Relaxed structures: NbNi2Si2

One point defect at a time was put into NbNi2Si2: Nb-on-Si antisite; Nb-on-Ni antisite. The perfect cell has 25 atoms. Its lattice was held, and the atoms relaxed.

NbNi2Si2 (I4/mmm), relaxed in r2SCAN+rVV10:
{"group": "I4/mmm", "cell": {"a": 3.579, "c": 9.899}, "sites": [["Nb", "2a", 0, 0, 0], ["Ni", "4d", 0, 0.5, 0.25], ["Si", "4e", 0, 0, 0.384]]}

A neutral Nb-on-Si antisite in NbNi2Si2 (I4/mmm), 25-atom cell, relaxed in r2SCAN:
{"group": "I4", "cell": {"a": 8.021, "c": 9.919}, "sites": [["Nb", "2a", 0, 0, 0.215], ["Nb", "2a", 0, 0, 0.6005], ["Nb", "8c", 0.1003, 0.6951, 0.0979], ["Ni", "4b", 0, 0.5, 0.3449], ["Ni", "8c", 0.0969, 0.2041, 0.8428], ["Ni", "8c", 0.1038, 0.2048, 0.3642], ["Si", "2a", 0, 0, 0.9697], ["Si", "8c", 0.1012, 0.6921, 0.486], ["Si", "8c", 0.108, 0.6984, 0.7154]]}

A neutral Nb-on-Si antisite in NbNi2Si2 (I4/mmm), 25-atom cell, relaxed in PBEsol:
{"group": "I4", "cell": {"a": 7.995, "c": 9.907}, "sites": [["Nb", "2a", 0, 0, 0.2139], ["Nb", "2a", 0, 0, 0.6009], ["Nb", "8c", 0.1004, 0.6953, 0.0977], ["Ni", "4b", 0, 0.5, 0.3452], ["Ni", "8c", 0.097, 0.2043, 0.8425], ["Ni", "8c", 0.1032, 0.204, 0.3643], ["Si", "2a", 0, 0, 0.9697], ["Si", "8c", 0.1015, 0.6919, 0.4865], ["Si", "8c", 0.1083, 0.698, 0.7152]]}

A neutral Nb-on-Si antisite in NbNi2Si2 (I4/mmm), 25-atom cell, relaxed in r2SCAN+rVV10:
{"group": "I4", "cell": {"a": 8.003, "c": 9.899}, "sites": [["Nb", "2a", 0, 0, 0.2152], ["Nb", "2a", 0, 0, 0.6005], ["Nb", "8c", 0.1003, 0.6953, 0.0978], ["Ni", "4b", 0, 0.5, 0.3449], ["Ni", "8c", 0.0968, 0.2041, 0.8428], ["Ni", "8c", 0.1039, 0.2048, 0.3642], ["Si", "2a", 0, 0, 0.9699], ["Si", "8c", 0.1012, 0.692, 0.4861], ["Si", "8c", 0.108, 0.6984, 0.7153]]}

A neutral Nb-on-Ni antisite in NbNi2Si2 (I4/mmm), 25-atom cell, relaxed in r2SCAN:
{"group": "I-4", "cell": {"a": 8.021, "c": 9.919}, "sites": [["Nb", "2a", 0, 0, 0], ["Nb", "2c", 0, 0.5, 0.25], ["Nb", "8g", 0.0942, 0.6948, 0.4957], ["Ni", "2d", 0, 0.5, 0.75], ["Ni", "8g", 0.1005, 0.1995, 0.2518], ["Ni", "8g", 0.1007, 0.1967, 0.7477], ["Si", "4e", 0, 0, 0.386], ["Si", "8g", 0.0986, 0.7003, 0.8778], ["Si", "8g", 0.1087, 0.7174, 0.1041]]}

A neutral Nb-on-Ni antisite in NbNi2Si2 (I4/mmm), 25-atom cell, relaxed in PBEsol:
{"group": "I-4", "cell": {"a": 7.995, "c": 9.907}, "sites": [["Nb", "2a", 0, 0, 0], ["Nb", "2c", 0, 0.5, 0.25], ["Nb", "8g", 0.0941, 0.6947, 0.4957], ["Ni", "2d", 0, 0.5, 0.75], ["Ni", "8g", 0.1001, 0.1995, 0.2514], ["Ni", "8g", 0.1008, 0.197, 0.7471], ["Si", "4e", 0, 0, 0.3863], ["Si", "8g", 0.098, 0.7005, 0.8783], ["Si", "8g", 0.1091, 0.7172, 0.1043]]}

A neutral Nb-on-Ni antisite in NbNi2Si2 (I4/mmm), 25-atom cell, relaxed in r2SCAN+rVV10:
{"group": "I-4", "cell": {"a": 8.003, "c": 9.899}, "sites": [["Nb", "2a", 0, 0, 0], ["Nb", "2c", 0, 0.5, 0.25], ["Nb", "8g", 0.0942, 0.6949, 0.4958], ["Ni", "2d", 0, 0.5, 0.75], ["Ni", "8g", 0.1004, 0.1994, 0.2517], ["Ni", "8g", 0.1008, 0.1968, 0.7476], ["Si", "4e", 0, 0, 0.3861], ["Si", "8g", 0.0985, 0.7004, 0.8779], ["Si", "8g", 0.1088, 0.7175, 0.1041]]}
